Relaxed structures: WMo3Se4Te4

In WMo3Se4Te4, one Te atom in 12 (site 1 of 4) was replaced by Sb, I or Bi. All runs used one cell of 36 atoms, in which the atoms and the lattice relaxed.

WMo3Se4Te4 (P3m1), relaxed in PBE+D3(BJ) (VASP):
{"group": "P3m1", "cell": {"a": 3.385, "c": 26.448}, "sites": [["Mo", "1a", 0, 0, 0.87], ["Mo", "1c", "2/3", "1/3", 0.1195], ["Mo", "1c", "2/3", "1/3", 0.6338], ["Se", "1a", 0, 0, 0.6951], ["Se", "1c", "2/3", "1/3", 0.445], ["Se", "1c", "2/3", "1/3", 0.8079], ["Se", "1c", "2/3", "1/3", 0.9319], ["Te", "1a", 0, 0, 0.049], ["Te", "1a", 0, 0, 0.1898], ["Te", "1a", 0, 0, 0.5628], ["Te", "1c", "2/3", "1/3", 0.3119], ["W", "1a", 0, 0, 0.3832]]}

I substituting for Te (site 1 of 4) in WMo3Se4Te4 (P3m1), 1 in 12, spin-polarized, relaxed in PBE+D3(BJ) (VASP):
{"group": "P31m", "cell": {"a": 5.858, "c": 26.492}, "sites": [["I", "1a", 0, 0, 0.81], ["Mo", "1a", 0, 0, 0.1303], ["Mo", "2b", "1/3", "2/3", 0.1303], ["Mo", "3c", 0, 0.3333, 0.3661], ["Mo", "3c", 0, 0.3398, 0.8811], ["Se", "1a", 0, 0, 0.3049], ["Se", "2b", "1/3", "2/3", 0.3049], ["Se", "3c", 0, 0.3332, 0.0684], ["Se", "3c", 0, 0.3334, 0.1923], ["Se", "3c", 0, 0.3335, 0.5545], ["Te", "1a", 0, 0, 0.437], ["Te", "1a", 0, 0, 0.9511], ["Te", "2b", "1/3", "2/3", 0.437], ["Te", "2b", "1/3", "2/3", 0.8094], ["Te", "2b", "1/3", "2/3", 0.9524], ["Te", "3c", 0, 0.3332, 0.6876], ["W", "1a", 0, 0, 0.6162], ["W", "2b", "1/3", "2/3", 0.6163]]}

Bi substituting for Te (site 1 of 4) in WMo3Se4Te4 (P3m1), 1 in 12, spin-polarized, relaxed in PBE+D3(BJ) (VASP):
{"group": "P31m", "cell": {"a": 5.845, "c": 26.61}, "sites": [["Bi", "1a", 0, 0, 0.8042], ["Mo", "1a", 0, 0, 0.1316], ["Mo", "2b", "1/3", "2/3", 0.1315], ["Mo", "3c", 0, 0.3334, 0.3657], ["Mo", "3c", 0, 0.3383, 0.8827], ["Se", "1a", 0, 0, 0.3047], ["Se", "2b", "1/3", "2/3", 0.3047], ["Se", "3c", 0, 0.3328, 0.5534], ["Se", "3c", 0, 0.3331, 0.0698], ["Se", "3c", 0, 0.3334, 0.1932], ["Te", "1a", 0, 0, 0.4364], ["Te", "1a", 0, 0, 0.9513], ["Te", "2b", "1/3", "2/3", 0.4364], ["Te", "2b", "1/3", "2/3", 0.8113], ["Te", "2b", "1/3", "2/3", 0.9534], ["Te", "3c", 0, 0.3345, 0.6861], ["W", "1a", 0, 0, 0.6152], ["W", "2b", "1/3", "2/3", 0.6148]]}
